Relaxed structures: LaPtAuAl2

Films of LaPtAuAl2 with (100) faces were cut to different thicknesses. Each has the bulk's composition, and bare surfaces. Indices refer to the conventional cell of the ordered crystal (P4/nmm). The in-plane lattice was held at the bulk's, and all atoms relaxed.

The (100) surface of LaPtAuAl2 (P4/nmm), 4.4 Å film, relaxed in r2SCAN:
10
Lattice="4.407 0 0 0 10.402 0 0 0 15.1839" pbc="T T F"
Au 2.203 0.43 6.069
La 0 8.606 6.111
Al 0 1.483 6.479
Al 2.203 4.458 7.287
Pt 2.203 6.946 7.316
Pt 0 3.456 7.868
Al 0 5.944 7.897
Al 2.203 8.919 8.705
La 2.203 1.796 9.073
Au 0 9.972 9.115

The (100) surface of LaPtAuAl2 (P4/nmm), 4.4 Å film, relaxed in PBEsol:
10
Lattice="4.3678 0 0 0 10.366 0 0 0 15.1839" pbc="T T F"
La 0 8.531 6.118
Au 2.184 0.338 6.158
Al 0 1.437 6.529
Al 2.184 4.43 7.204
Pt 2.184 6.913 7.299
Pt 0 3.453 7.885
Al 0 5.936 7.98
Al 2.184 8.929 8.655
Au 0 10.028 9.026
La 2.184 1.835 9.066

The (100) surface of LaPtAuAl2 (P4/nmm), 6.6 Å film, relaxed in r2SCAN:
15
Lattice="4.407 0 0 0 10.402 0 0 0 17.3678" pbc="T T F"
Al 0 1.347 6.371
Au 2.203 0.025 6.52
La 0 7.849 6.62
Pt 0 3.857 6.653
Al 2.203 5.098 6.663
Au 0 0.005 8.684
La 2.203 2.54 8.684
Al 0 5.257 8.684
Pt 2.203 6.616 8.684
Al 2.203 9.075 8.684
Pt 0 3.857 10.715
Al 2.203 5.098 10.705
La 0 7.849 10.748
Au 2.203 0.025 10.848
Al 0 1.347 10.996

The (100) surface of LaPtAuAl2 (P4/nmm), 6.6 Å film, relaxed in PBEsol:
15
Lattice="4.3678 0 0 0 10.366 0 0 0 17.3678" pbc="T T F"
Al 0 1.347 6.38
Au 2.184 0.022 6.532
Pt 0 3.835 6.664
Al 2.184 5.077 6.658
La 0 7.818 6.659
Au 0 0.011 8.684
La 2.184 2.533 8.684
Al 0 5.242 8.684
Pt 2.184 6.601 8.684
Al 2.184 9.05 8.684
Pt 0 3.835 10.704
Al 2.184 5.077 10.71
La 0 7.818 10.709
Au 2.184 0.022 10.835
Al 0 1.347 10.988

The (100) surface of LaPtAuAl2 (P4/nmm), 8.7 Å film, relaxed in r2SCAN:
20
Lattice="4.407 0 0 0 10.402 0 0 0 19.5516" pbc="T T F"
Al 0 1.326 6.312
Au 2.203 0.026 6.53
Al 2.203 5.021 6.585
Pt 0 3.812 6.69
La 0 7.783 6.688
Au 0 0.007 8.637
La 2.203 2.572 8.635
Pt 2.203 6.556 8.552
Al 2.203 9.034 8.727
Al 0 5.189 8.819
Al 2.203 5.213 10.733
Al 0 1.368 10.825
La 0 7.83 10.917
Au 2.203 10.395 10.914
Pt 0 3.846 10.999
La 2.203 2.619 12.863
Pt 2.203 6.59 12.862
Al 0 5.381 12.966
Au 0 10.376 13.022
Al 2.203 9.076 13.24

The (100) surface of LaPtAuAl2 (P4/nmm), 8.7 Å film, relaxed in PBEsol:
20
Lattice="4.3678 0 0 0 10.366 0 0 0 19.5516" pbc="T T F"
Al 0 1.317 6.343
Au 2.184 0.005 6.583
Al 2.184 5.012 6.568
Pt 0 3.792 6.697
La 0 7.75 6.732
La 2.184 2.575 8.624
Pt 2.184 6.525 8.557
Au 0 10.362 8.649
Al 0 5.168 8.818
Al 2.184 8.983 8.761
Al 2.184 5.198 10.734
Al 0 1.383 10.79
Au 2.184 0.004 10.902
La 0 7.791 10.927
Pt 0 3.841 10.995
La 2.184 2.616 12.82
Pt 2.184 6.574 12.854
Al 0 5.354 12.983
Au 0 10.361 12.969
Al 2.184 9.049 13.209
